Monoclinic LiNaBi2Se4 from first principles

This crystal was modelled from LiAgBi2Se4 (P2/m) by replacing Ag by Na.

How was it computed?
Structure relaxed by r2SCAN in the program VASP. Also run on that structure: G0W0@r2SCAN (VASP). Relaxed separately: PBEsol (VASP) and the machine-learned potential PET-OMat-S.

Computing times, on virtual CPUs of a shared Intel Xeon server
Method | k-points | One run
r2SCAN (VASP) | 6×10×6 | 8.7 min on 16 CPUs
PBEsol (VASP) | 6×10×6 | 4.5 min on 2 CPUs
HSE06 (VASP) | 4×6×4 | 55 min on 16 CPUs
G0W0@r2SCAN (VASP) | 2×4×2 | 29 min on 16 CPUs
evGW@r2SCAN (VASP) | 2×4×2 | 46 min on 16 CPUs
PET-OMat-S | n/a | under 1 s on 1 CPU
One run is the wall time to compute the 8-atom cell from scratch, at fixed geometry with those k-points, plus any analysis of its bands, orbitals and charges, which differs between methods.

The G0W0@r2SCAN gap is rough, as its basis and k-mesh aren't fully converged. Spin-orbit coupling is left out of the properties listed below, though the crystal holds Bi.

What does the calculation predict?
Property | Method and value
Band gap (eV) | r2SCAN gives 1.45, G0W0@r2SCAN gives 1.79, PBEsol gives 1.01
Formation energy (eV/atom) | r2SCAN gives −0.833, PBEsol gives −0.718, PET-OMat-S gives −0.714
Volume per atom (Å³) | r2SCAN gives 25.62, PBEsol gives 24.99, PET-OMat-S gives 26.24
Bulk modulus (GPa) | PET-OMat-S gives 35
Harmonic-mean electron mass (m_e) | PBEsol gives 0.165

In r2SCAN the gap is nearly direct; the valence edge is mainly Se p; the conduction edge is mainly Bi p and Se s. evGW@r2SCAN tends to overestimate gaps. The self-consistent evGW@r2SCAN in the program VASP gives a band gap of 1.87 eV.

What is known of its stability?
At 0 K, PET-OMat-S finds it unstable, with imaginary vibration at the zone centre (down to 36i cm⁻¹).

Where are the atoms?
Monoclinic, P2/m (No. 10), with a = 7.213 Å, b = 4.163 Å, c = 7.235 Å, β = 109.4°
Li 1a (0, 0, 0)
Se 2m (0.245, 0, 0.750), 2n (0.245, 1/2, 0.247)
Na 1e (1/2, 1/2, 0)
Bi 1f (0, 1/2, 1/2), 1g (1/2, 0, 1/2)

Na has 6 Se at 2.96 Å; Li has 6 Se at 2.92 to 2.93 Å; Bi has 6 Se at 2.93 to 2.97 Å.